Relaxed structures: TiMo2SnS8

A uniaxial stress strained TiMo2SnS8 along [100]. Positive strain is tensile. Indices refer to the conventional cell of the ordered crystal (C2/m). On the hexagonal axes of the simpler crystal in which Ti and Mo aren't told apart, [100] is of the type <10-10>. The atoms and the rest of the lattice relaxed, so that the only stress is the imposed one.

TiMo2SnS8 (C2/m), +0.75% uniaxial strain along [100], relaxed in PBEsol:
{"group": "C2/m", "cell": {"a": 11.531, "b": 6.454, "c": 7.376, "beta": 120.89}, "sites": [["Mo", "4f", 0.25, 0.25, 0.5], ["S", "4i", 0.2409, 0.5, 0.7347], ["S", "4i", 0.2414, 0, 0.7359], ["S", "8j", 0.0096, 0.2643, 0.2765], ["Sn", "2a", 0, 0, 0], ["Ti", "2c", 0, 0, 0.5]]}

TiMo2SnS8 (C2/m), +1.5% uniaxial strain along [100], relaxed in PBEsol:
{"group": "C2/m", "cell": {"a": 11.617, "b": 6.446, "c": 7.378, "beta": 121.07}, "sites": [["Mo", "4f", 0.25, 0.25, 0.5], ["S", "4i", 0.2409, 0, 0.7355], ["S", "4i", 0.242, 0.5, 0.7358], ["S", "8j", 0.0105, 0.2646, 0.2773], ["Sn", "2a", 0, 0, 0], ["Ti", "2c", 0, 0, 0.5]]}

TiMo2SnS8 (C2/m), +2.25% uniaxial strain along [100], relaxed in PBEsol:
{"group": "C2/m", "cell": {"a": 11.703, "b": 6.439, "c": 7.381, "beta": 121.24}, "sites": [["Mo", "4f", 0.25, 0.25, 0.5], ["S", "4i", 0.2403, 0, 0.7352], ["S", "4i", 0.2432, 0.5, 0.7369], ["S", "8j", 0.0115, 0.2649, 0.2781], ["Sn", "2a", 0, 0, 0], ["Ti", "2c", 0, 0, 0.5]]}

TiMo2SnS8 (C2/m), +2.25% uniaxial strain along [100], other dimensions held, relaxed in PBEsol:
{"group": "C2/m", "cell": {"a": 11.703, "b": 6.461, "c": 7.419, "beta": 121.26}, "sites": [["Mo", "4f", 0.25, 0.25, 0.5], ["S", "4i", 0.2404, 0, 0.7336], ["S", "4i", 0.2429, 0.5, 0.7349], ["S", "8j", 0.0114, 0.2636, 0.2784], ["Sn", "2a", 0, 0, 0], ["Ti", "2c", 0, 0, 0.5]]}
